Y2FeAl4Ge2 (I4/mmm)

The starting structure is a calculated one from the Materials Cloud three-dimensional crystals database, as copied in the data set Massive Atomic Diversity.

We optimised the atoms and lattice with plane-wave PBEsol in VASP, keeping the symmetry. For comparison we relaxed it with the machine-learned potential SevenNet-0 and optPBE-vdW (VASP).

Computing times, on virtual CPUs of a shared Intel Xeon server
Method | k-points | One run
PBEsol (VASP) | 8×8×8 | not given
optPBE-vdW (VASP) | 8×8×8 | not given
r2SCAN (VASP) | 8×8×8 | not given
OFR2 (VASP) | 8×8×8 | not given
SevenNet-0 | n/a | under 1 s on 1 CPU
PBEsol+DMFT (w2dynamics) | 8×8×8 | 5.8 min on 8 CPUs
One run is the wall time to compute the 9-atom cell from scratch, at fixed geometry with those k-points, plus any analysis of its bands, orbitals and charges, which differs between methods. DMFT's k-points and times are for primitive cells, which can have fewer atoms, and one run covers its bands and all the iterations of its loop.

The properties listed below are for a state with no moment on Fe. optPBE-vdW is a nonlocal van der Waals functional whose exchange was fitted to molecular dimers. The density of states is a broadened average over interpolated bands, and can be 20% or more from the value at the Fermi level itself.

Tetragonal, I4/mmm (No. 139), with a = 4.087 Å, c = 19.525 Å
Al 8g (0, 1/2, 0.0656)
Fe 2a (0, 0, 0)
Ge 4e (0, 0, 0.3354)
Y 4e (0, 0, 0.1838)

At 0 K, SevenNet-0 finds it unstable, with imaginary vibration in a supercell of 36 atoms (down to 46i cm⁻¹).

Property | PBEsol | SevenNet-0 | optPBE-vdW
Formation energy (eV/atom) | −0.638 | −0.638 | −0.620
Volume per atom (Å³) | 18.12 | 18.82 | 18.84
Bulk modulus (GPa) | n/a | 87 | n/a
Density of states at E_F (states/eV per atom) | 0.41 | n/a | 0.42

It has no band gap in PBEsol. Dynamical mean-field theory (PBEsol+DMFT in w2dynamics; U = 6.6 eV and J = 0.82 eV on Fe d) describes the paramagnet at 600 K. Such results depend on U and J. The paramagnet is a Fermi liquid. It has a mass enhancement of 1.1 and no large unscreened d moment.

The measured lattice constant a is 4.13752 Å (Pukas et al., 2022), while PBEsol gives 4.087 Å. The measured lattice constant c is 19.6019 Å (Pukas et al., 2022), while PBEsol gives 19.525 Å.